Relaxed structures: Mg4Co

One point defect at a time was put into Mg4Co: Co vacancy; Mg interstitial. The perfect cell has 60 atoms. Its lattice was held, and the atoms relaxed.

Mg4Co (I4/m), relaxed in PBEsol:
{"group": "I4/m", "cell": {"a": 7.689, "c": 3.094}, "sites": [["Co", "2a", 0, 0, 0], ["Mg", "8h", 0.0755, 0.7363, 0.5]]}

A neutral Co vacancy in Mg4Co (I4/m), 60-atom cell, spin-polarized, relaxed in r2SCAN:
{"group": "I4/m", "cell": {"a": 10.853, "c": 18.703}, "sites": [["Co", "2b", 0, 0, 0.5], ["Co", "4d", 0, 0.5, 0.25], ["Co", "4e", 0, 0, 0.1687], ["Co", "4e", 0, 0, 0.3327], ["Co", "8g", 0, 0.5, 0.0839], ["Mg", "8h", 0.0964, 0.6698, 0], ["Mg", "8h", 0.0976, 0.6728, 0.5], ["Mg", "16i", 0.0926, 0.1734, 0.4167], ["Mg", "16i", 0.0935, 0.1721, 0.083], ["Mg", "16i", 0.0941, 0.6746, 0.166], ["Mg", "16i", 0.0943, 0.6739, 0.3333], ["Mg", "16i", 0.095, 0.1744, 0.2505]]}

A neutral Co vacancy in Mg4Co (I4/m), 60-atom cell, spin-polarized, relaxed in PBEsol:
{"group": "I4/m", "cell": {"a": 10.873, "c": 18.566}, "sites": [["Co", "2b", 0, 0, 0.5], ["Co", "4d", 0, 0.5, 0.25], ["Co", "4e", 0, 0, 0.1717], ["Co", "4e", 0, 0, 0.334], ["Co", "8g", 0, 0.5, 0.0841], ["Mg", "8h", 0.0955, 0.6668, 0], ["Mg", "8h", 0.0982, 0.6679, 0.5], ["Mg", "16i", 0.0923, 0.1698, 0.4168], ["Mg", "16i", 0.0931, 0.1675, 0.0845], ["Mg", "16i", 0.0934, 0.6708, 0.1666], ["Mg", "16i", 0.0938, 0.6697, 0.3332], ["Mg", "16i", 0.0954, 0.1704, 0.2515]]}

A neutral Mg interstitial in Mg4Co (I4/m), 60-atom cell, spin-polarized, relaxed in r2SCAN:
61
Lattice="7.6739 -7.6739 0 -7.6739 -7.6739 0 7.6739 0 -9.3513" pbc="T T T"
Mg 5.918 -12.023 -9.234
Mg 10.868 -5.877 -9.228
Co 3.439 -10.831 -8.479
Mg 8.407 -13.385 -7.891
Mg 2.067 -8.42 -7.895
Mg 9.678 -8.379 -7.908
Mg 7.107 -9.651 -7.844
Mg 13.287 -6.946 -7.784
Mg 8.248 -5.668 -7.835
Co 3.831 -3.821 -7.842
Mg 6.935 -1.968 -7.77
Mg 5.691 -6.969 -7.749
Co 4.214 -12.213 -7.098
Mg 1.84 -11.026 -6.354
Mg 4.457 -9.565 -6.38
Mg 9.423 -10.955 -6.3
Co 7.769 -7.658 -6.262
Co 0.046 -7.65 -6.294
Mg 3.265 -5.895 -6.288
Mg 4.37 -1.756 -6.271
Mg 6.439 -12.069 -6.154
Mg 5.86 -4.382 -6.246
Mg 10.657 -6.354 -6.108
Co 3.99 -11.753 -4.875
Mg -0.552 -9.72 -4.765
Mg 2.074 -8.351 -4.784
Mg -2.014 -6.887 -4.816
Mg 6.985 -9.608 -4.748
Mg 5.625 -7.075 -4.727
Mg 0.766 -5.741 -4.684
Mg 8.245 -5.646 -4.696
Mg 9.648 -8.459 -4.604
Co 3.767 -3.778 -4.589
Mg -3.107 -9.175 -3.313
Mg 1.443 -3.283 -3.271
Mg 1.842 -10.977 -3.228
Mg 4.392 -9.487 -3.239
Co -0.01 -7.7 -3.209
Mg 3.259 -6.027 -3.21
Mg -1.687 -4.39 -3.156
Mg 5.99 -4.438 -3.212
Mg 3.231 -13.642 -3.12
Co 7.652 -7.652 -3.125
Mg 6.879 -9.632 -1.66
Mg -1.97 -6.897 -1.683
Mg 3.711 -3.634 -1.651
Mg 0.585 -13.303 -1.574
Co 3.885 -11.526 -1.635
Mg -0.542 -9.735 -1.647
Mg -5.656 -8.367 -1.555
Mg 2.056 -8.295 -1.63
Mg 5.575 -7.012 -1.57
Mg 0.651 -5.701 -1.62
Mg 1.794 -10.951 -0.084
Mg 4.413 -9.428 -0.051
Mg -2.988 -8.981 -0.132
Co -0.055 -7.676 -0.071
Mg -4.373 -5.908 -0.058
Mg 1.202 -3.233 -0.111
Co 7.615 -7.706 -0.041
Mg -1.757 -4.387 -0.035

A neutral Mg interstitial in Mg4Co (I4/m), 60-atom cell, spin-polarized, relaxed in PBEsol:
61
Lattice="7.6886 -7.6886 0 -7.6886 -7.6886 0 7.6886 0 -9.2829" pbc="T T T"
Mg 5.906 -12.007 -9.15
Mg 10.909 -5.851 -9.143
Co 3.476 -10.868 -8.433
Mg 9.677 -8.374 -7.858
Mg 8.409 -13.454 -7.834
Mg 7.141 -9.655 -7.779
Mg 2.046 -8.447 -7.834
Mg 8.236 -5.698 -7.781
Co 3.837 -3.829 -7.809
Mg 5.719 -6.997 -7.682
Mg 13.329 -6.949 -7.724
Mg 6.956 -1.933 -7.717
Co 4.22 -12.223 -6.998
Mg 1.87 -11.092 -6.308
Mg 9.477 -11.011 -6.273
Mg 4.448 -9.621 -6.322
Mg 3.299 -5.861 -6.251
Co 0.037 -7.664 -6.249
Co 7.785 -7.666 -6.214
Mg 5.821 -4.347 -6.209
Mg 4.337 -1.791 -6.248
Mg 6.452 -12.087 -6.096
Mg 10.69 -6.373 -6.042
Co 3.993 -11.797 -4.791
Mg 2.059 -8.341 -4.758
Mg -1.995 -6.915 -4.78
Mg -0.524 -9.706 -4.739
Mg 7.021 -9.61 -4.715
Mg 5.652 -7.114 -4.686
Mg 0.75 -5.786 -4.656
Mg 8.232 -5.678 -4.656
Mg 9.653 -8.479 -4.571
Co 3.76 -3.773 -4.572
Mg -3.121 -9.208 -3.328
Mg 1.463 -3.326 -3.287
Mg 1.876 -11.038 -3.192
Mg 4.377 -9.548 -3.206
Co -0.009 -7.718 -3.189
Mg 3.291 -5.998 -3.214
Mg 5.969 -4.407 -3.218
Mg 3.267 -13.648 -3.067
Co 7.671 -7.674 -3.113
Mg -1.727 -4.378 -3.114
Mg -1.941 -6.931 -1.677
Mg 3.709 -3.624 -1.672
Mg 0.543 -13.362 -1.563
Co 3.898 -11.542 -1.596
Mg -0.524 -9.73 -1.64
Mg 6.916 -9.621 -1.649
Mg 2.043 -8.281 -1.628
Mg 5.609 -7.035 -1.554
Mg 0.646 -5.736 -1.602
Mg -5.702 -8.354 -1.541
Mg 1.831 -11.002 -0.083
Mg -3.006 -8.986 -0.134
Co -0.059 -7.704 -0.066
Mg 1.218 -3.243 -0.101
Mg 4.397 -9.471 -0.046
Co 7.631 -7.724 -0.038
Mg -4.346 -5.888 -0.049
Mg -1.787 -4.363 -0.024
